Orthorhombic CaLaPdZn2 from first principles

CaLaPdZn2 was built from Ca2PdZn2 (Immm) by replacing 50% of the Ca by La in an ordered pattern.

We optimised the atoms and lattice with plane-wave r2SCAN in our DFT code, keeping the symmetry. For comparison we relaxed it with the hybrid HSE06 (our DFT code), PBEsol (our DFT code) and the machine-learned potential SevenNet-l3i5.

Computing times, on virtual CPUs of a shared AMD EPYC server
Method | k-points | One run
r2SCAN (our DFT code) | 10×10×10 | 94 s on 1 CPU
PBEsol (our DFT code) | 10×10×10 | 90 s on 1 CPU
MGGAC (VASP) | 10×10×10 | not given
r2SCAN+SOC (our DFT code) | 10×10×10 | 2.6 min on 2 CPUs
HSEsol (our DFT code) | 8×8×8 | 68 s on 6 CPUs
HSE06 (our DFT code) | 8×8×8 | 64 s on 6 CPUs
SevenNet-l3i5 | n/a | under 1 s on 1 CPU
One run is the wall time to compute the 5-atom cell from scratch, at fixed geometry with those k-points, plus any analysis of its bands, orbitals and charges, which differs between methods.

HSE06 tends to make a metal's bands too wide and its moments too large, so a GGA is often nearer to measurement. The density of states is a broadened average over interpolated bands, and can be 20% or more from the value at the Fermi level itself. The k-mesh alone can make changes of about 3% in the density of states, so its trend here is hardly resolved.

The crystal is orthorhombic (Imm2). Its primitive cell in POSCAR format:
CaLaPdZn2
1.0
-4.721 2.5048 -2.3737
-4.721 -2.5048 2.3737
4.721 2.5046 2.374
La Ca Zn Pd
1 1 2 1
Direct
0.3147 0.3147 0
0.6909 0.6909 0
0.2472 0.9994 0.2478
0.7516 0.9994 0.7522
0.9957 0.4957 0.5

At 0 K, r2SCAN finds no imaginary vibration at the zone centre.

Property | Method and value
Formation energy (eV/atom) | r2SCAN gives −0.501, HSE06 gives −0.520, PBEsol gives −0.460, SevenNet-l3i5 gives −0.537
Volume per atom (Å³) | r2SCAN gives 22.46, HSE06 gives 23.11, PBEsol gives 21.69, SevenNet-l3i5 gives 23.05
Bulk modulus (GPa) | HSE06 gives 53, PBEsol gives 62, SevenNet-l3i5 gives 53
Density of states at E_F (states/eV per atom) | r2SCAN gives 0.65, HSE06 gives 0.61, PBEsol gives 0.67
Shear modulus (GPa) | HSE06 gives 19, PBEsol gives 25, SevenNet-l3i5 gives 18
Debye temperature from elasticity (K) | HSE06 gives 211, PBEsol gives 236, SevenNet-l3i5 gives 206

It has no band gap in r2SCAN. It has none in HSEsol or HSE06 either.